Crystal record: HfZrVSe6 (P312)

HfZrVSe6 was modelled from HfZrTiSe6 (P312; itself made from HfSe2 by substitution) by replacing Ti by V.

How was it computed?
We optimised the atoms and lattice with plane-wave r2SCAN+rVV10 in VASP, keeping the symmetry. We then ran OFR2 (VASP) on the result. For comparison we relaxed it with rev-vdW-DF2 (VASP).

Computing times, on virtual CPUs of a shared Intel Xeon server
Method | k-points | One run
r2SCAN+rVV10 (VASP) | 5×5×5 | not given
rev-vdW-DF2 (VASP) | 5×5×5 | not given
OFR2 (VASP) | 5×5×5 | not given
HSE06 (VASP) | 3×3×3 | not given
PBEsol+DMFT (w2dynamics) | 6×6×6 | 9.6 min on 8 CPUs
One run is the wall time to compute the 9-atom cell from scratch, at fixed geometry with those k-points, plus any analysis of its bands, orbitals and charges, which differs between methods. DMFT's k-points and times are for primitive cells, which can have fewer atoms, and one run covers its bands and all the iterations of its loop.

r2SCAN+rVV10 tends to overstate a metal's moments. OFR2 is an orbital-free form of r2SCAN, made for metals, which takes the density's Laplacian in place of the kinetic energy density. The density of states is a broadened average over interpolated bands, and can be 20% or more from the value at the Fermi level itself. The spins were started parallel, and another order may lie lower.

Where are the atoms?
data_HfZrVSe6
_symmetry_space_group_name_H-M 'P312'
_symmetry_Int_Tables_number 149
_cell_length_a 6.361
_cell_length_b 6.361
_cell_length_c 6.122
_cell_angle_alpha 90
_cell_angle_beta 90
_cell_angle_gamma 120
loop_
_atom_site_label
_atom_site_fract_x
_atom_site_fract_y
_atom_site_fract_z
V1 0.6667 0.3333 0
Se1 0.3472 0.0106 0.2535
Zr1 0 0 0
Hf1 0.3333 0.6667 0

What does the calculation predict?
Property | Method and value
Formation energy (eV/atom) | r2SCAN+rVV10 gives −1.278, rev-vdW-DF2 gives −1.091
Spin moment per atom (μB) | r2SCAN+rVV10 gives 0.13, rev-vdW-DF2 gives 0.13, OFR2 gives 0.13
Volume per atom (Å³) | r2SCAN+rVV10 gives 23.83, rev-vdW-DF2 gives 23.18
Density of states at E_F (states/eV per atom) | r2SCAN+rVV10 gives 0.38, rev-vdW-DF2 gives 0.52, OFR2 gives 0.45

It has no band gap in r2SCAN+rVV10, and the states at the Fermi level are mainly V d and Se p. Dynamical mean-field theory (PBEsol+DMFT in w2dynamics; U = 4.9 eV and J = 0.64 eV on V d; a static U of 3 eV on Se p) describes the paramagnet at 600 K. Such results depend on U and J, and some true Mott insulators stay metals. The paramagnet is a metal whose quasiparticles are damped, so its mass enhancement is rough. It has a mass enhancement of 2.1 and unscreened d moments of up to 1.3 μB.